Relaxed structures: ZrSn2S4Se2

A uniaxial stress strained ZrSn2S4Se2 along [010]. Positive strain is tensile. Indices refer to the conventional cell of the ordered crystal (Cm). The atoms and the rest of the lattice relaxed, so that the only stress is the imposed one.

ZrSn2S4Se2 (Cm), relaxed in rev-vdW-DF2 (VASP):
{"group": "Cm", "cell": {"a": 13.49, "b": 3.735, "c": 8.957, "beta": 104.61}, "sites": [["S", "2a", 0.0293, 0, 0.309], ["S", "2a", 0.129, 0.5, 0.0304], ["S", "2a", 0.3059, 0, 0.354], ["S", "2a", 0.3581, 0, 0.9689], ["Se", "2a", 0.1929, 0.5, 0.6392], ["Se", "2a", 0.4868, 0.5, 0.7009], ["Sn", "2a", 0.1683, 0.5, 0.3237], ["Sn", "2a", 0.3401, 0, 0.6561], ["Zr", "2a", 0.4895, 0.5, 0.0178]]}

ZrSn2S4Se2 (Cm), +0.8% uniaxial strain along [010], relaxed in HSE06+D3 (VASP):
{"group": "Cm", "cell": {"a": 13.843, "b": 3.733, "c": 9.044, "beta": 106.87}, "sites": [["S", "2a", 0.0339, 0, 0.3049], ["S", "2a", 0.1281, 0.5, 0.0365], ["S", "2a", 0.2994, 0, 0.3608], ["S", "2a", 0.3635, 0, 0.9634], ["Se", "2a", 0.1969, 0.5, 0.6355], ["Se", "2a", 0.4793, 0.5, 0.6994], ["Sn", "2a", 0.1675, 0.5, 0.3271], ["Sn", "2a", 0.3384, 0, 0.6584], ["Zr", "2a", 0.493, 0.5, 0.014]]}

ZrSn2S4Se2 (Cm), +0.8% uniaxial strain along [010], relaxed in rev-vdW-DF2 (VASP):
{"group": "Cm", "cell": {"a": 13.44, "b": 3.765, "c": 8.95, "beta": 104.65}, "sites": [["S", "2a", 0.0294, 0, 0.3088], ["S", "2a", 0.1287, 0.5, 0.0304], ["S", "2a", 0.3063, 0, 0.3542], ["S", "2a", 0.3578, 0, 0.9686], ["Se", "2a", 0.1928, 0.5, 0.6386], ["Se", "2a", 0.4871, 0.5, 0.7014], ["Sn", "2a", 0.1686, 0.5, 0.3235], ["Sn", "2a", 0.3403, 0, 0.6564], ["Zr", "2a", 0.489, 0.5, 0.0181]]}

ZrSn2S4Se2 (Cm), +0.8% uniaxial strain along [010], relaxed in r2SCAN+D3(BJ) (VASP):
{"group": "Cm", "cell": {"a": 13.594, "b": 3.746, "c": 8.945, "beta": 105.41}, "sites": [["S", "2a", 0.0319, 0, 0.3069], ["S", "2a", 0.1301, 0.5, 0.0336], ["S", "2a", 0.3024, 0, 0.3581], ["S", "2a", 0.3613, 0, 0.9663], ["Se", "2a", 0.194, 0.5, 0.6381], ["Se", "2a", 0.4813, 0.5, 0.6971], ["Sn", "2a", 0.168, 0.5, 0.3263], ["Sn", "2a", 0.3382, 0, 0.6592], ["Zr", "2a", 0.4927, 0.5, 0.0145]]}

ZrSn2S4Se2 (Cm), +1.6% uniaxial strain along [010], relaxed in HSE06+D3 (VASP):
{"group": "Cm", "cell": {"a": 13.797, "b": 3.762, "c": 9.034, "beta": 106.91}, "sites": [["S", "2a", 0.0339, 0, 0.3048], ["S", "2a", 0.1278, 0.5, 0.0366], ["S", "2a", 0.2997, 0, 0.361], ["S", "2a", 0.3632, 0, 0.9631], ["Se", "2a", 0.1968, 0.5, 0.6347], ["Se", "2a", 0.4795, 0.5, 0.6999], ["Sn", "2a", 0.1678, 0.5, 0.3268], ["Sn", "2a", 0.3386, 0, 0.6586], ["Zr", "2a", 0.4926, 0.5, 0.0144]]}

ZrSn2S4Se2 (Cm), +1.6% uniaxial strain along [010], relaxed in rev-vdW-DF2 (VASP):
{"group": "Cm", "cell": {"a": 13.388, "b": 3.795, "c": 8.941, "beta": 104.68}, "sites": [["S", "2a", 0.0294, 0, 0.3086], ["S", "2a", 0.1284, 0.5, 0.0305], ["S", "2a", 0.3067, 0, 0.3545], ["S", "2a", 0.3575, 0, 0.9684], ["Se", "2a", 0.1927, 0.5, 0.638], ["Se", "2a", 0.4875, 0.5, 0.7019], ["Sn", "2a", 0.169, 0.5, 0.3233], ["Sn", "2a", 0.3405, 0, 0.6567], ["Zr", "2a", 0.4885, 0.5, 0.0183]]}

ZrSn2S4Se2 (Cm), +1.6% uniaxial strain along [010], relaxed in r2SCAN+D3(BJ) (VASP):
{"group": "Cm", "cell": {"a": 13.549, "b": 3.776, "c": 8.937, "beta": 105.46}, "sites": [["S", "2a", 0.032, 0, 0.3067], ["S", "2a", 0.1298, 0.5, 0.0338], ["S", "2a", 0.3027, 0, 0.3583], ["S", "2a", 0.361, 0, 0.9661], ["Se", "2a", 0.194, 0.5, 0.6374], ["Se", "2a", 0.4816, 0.5, 0.6976], ["Sn", "2a", 0.1683, 0.5, 0.3261], ["Sn", "2a", 0.3384, 0, 0.6593], ["Zr", "2a", 0.4922, 0.5, 0.0148]]}

ZrSn2S4Se2 (Cm), +2.4% uniaxial strain along [010], relaxed in HSE06+D3 (VASP):
{"group": "Cm", "cell": {"a": 13.755, "b": 3.792, "c": 9.027, "beta": 106.97}, "sites": [["S", "2a", 0.0339, 0, 0.3045], ["S", "2a", 0.1276, 0.5, 0.0368], ["S", "2a", 0.3, 0, 0.3614], ["S", "2a", 0.3629, 0, 0.9626], ["Se", "2a", 0.1967, 0.5, 0.6339], ["Se", "2a", 0.4798, 0.5, 0.7005], ["Sn", "2a", 0.1681, 0.5, 0.3266], ["Sn", "2a", 0.3388, 0, 0.6589], ["Zr", "2a", 0.4922, 0.5, 0.0148]]}

ZrSn2S4Se2 (Cm), +2.4% uniaxial strain along [010], relaxed in rev-vdW-DF2 (VASP):
{"group": "Cm", "cell": {"a": 13.338, "b": 3.825, "c": 8.933, "beta": 104.71}, "sites": [["S", "2a", 0.0293, 0, 0.3083], ["S", "2a", 0.1281, 0.5, 0.0306], ["S", "2a", 0.307, 0, 0.3548], ["S", "2a", 0.3571, 0, 0.9681], ["Se", "2a", 0.1925, 0.5, 0.6373], ["Se", "2a", 0.4878, 0.5, 0.7023], ["Sn", "2a", 0.1694, 0.5, 0.3231], ["Sn", "2a", 0.3407, 0, 0.657], ["Zr", "2a", 0.488, 0.5, 0.0185]]}

ZrSn2S4Se2 (Cm), +2.4% uniaxial strain along [010], relaxed in r2SCAN+D3(BJ) (VASP):
{"group": "Cm", "cell": {"a": 13.501, "b": 3.806, "c": 8.931, "beta": 105.52}, "sites": [["S", "2a", 0.032, 0, 0.3065], ["S", "2a", 0.1295, 0.5, 0.0339], ["S", "2a", 0.3031, 0, 0.3587], ["S", "2a", 0.3607, 0, 0.9657], ["Se", "2a", 0.1938, 0.5, 0.6366], ["Se", "2a", 0.4819, 0.5, 0.6982], ["Sn", "2a", 0.1687, 0.5, 0.3258], ["Sn", "2a", 0.3386, 0, 0.6595], ["Zr", "2a", 0.4917, 0.5, 0.0151]]}

ZrSn2S4Se2 (Cm), +2.4% uniaxial strain along [010], other dimensions held, relaxed in HSE06+D3 (VASP):
{"group": "Cm", "cell": {"a": 13.898, "b": 3.792, "c": 9.041, "beta": 106.75}, "sites": [["S", "2a", 0.0353, 0, 0.305], ["S", "2a", 0.1266, 0.5, 0.0367], ["S", "2a", 0.2985, 0, 0.3608], ["S", "2a", 0.3648, 0, 0.9633], ["Se", "2a", 0.1977, 0.5, 0.6347], ["Se", "2a", 0.4779, 0.5, 0.6994], ["Sn", "2a", 0.168, 0.5, 0.3268], ["Sn", "2a", 0.3383, 0, 0.6585], ["Zr", "2a", 0.4927, 0.5, 0.0149]]}

ZrSn2S4Se2 (Cm), +2.4% uniaxial strain along [010], other dimensions held, relaxed in rev-vdW-DF2 (VASP):
{"group": "Cm", "cell": {"a": 13.49, "b": 3.825, "c": 8.956, "beta": 104.6}, "sites": [["S", "2a", 0.0307, 0, 0.3084], ["S", "2a", 0.1273, 0.5, 0.0308], ["S", "2a", 0.3055, 0, 0.3546], ["S", "2a", 0.3592, 0, 0.9685], ["Se", "2a", 0.1935, 0.5, 0.6378], ["Se", "2a", 0.4859, 0.5, 0.7014], ["Sn", "2a", 0.1692, 0.5, 0.3232], ["Sn", "2a", 0.3402, 0, 0.6567], ["Zr", "2a", 0.4887, 0.5, 0.0187]]}

ZrSn2S4Se2 (Cm), +2.4% uniaxial strain along [010], other dimensions held, relaxed in r2SCAN+D3(BJ) (VASP):
{"group": "Cm", "cell": {"a": 13.639, "b": 3.806, "c": 8.95, "beta": 105.34}, "sites": [["S", "2a", 0.0331, 0, 0.3066], ["S", "2a", 0.1288, 0.5, 0.0341], ["S", "2a", 0.3016, 0, 0.3583], ["S", "2a", 0.3626, 0, 0.966], ["Se", "2a", 0.1948, 0.5, 0.6374], ["Se", "2a", 0.4802, 0.5, 0.6971], ["Sn", "2a", 0.1684, 0.5, 0.3261], ["Sn", "2a", 0.3382, 0, 0.6593], ["Zr", "2a", 0.4924, 0.5, 0.0151]]}
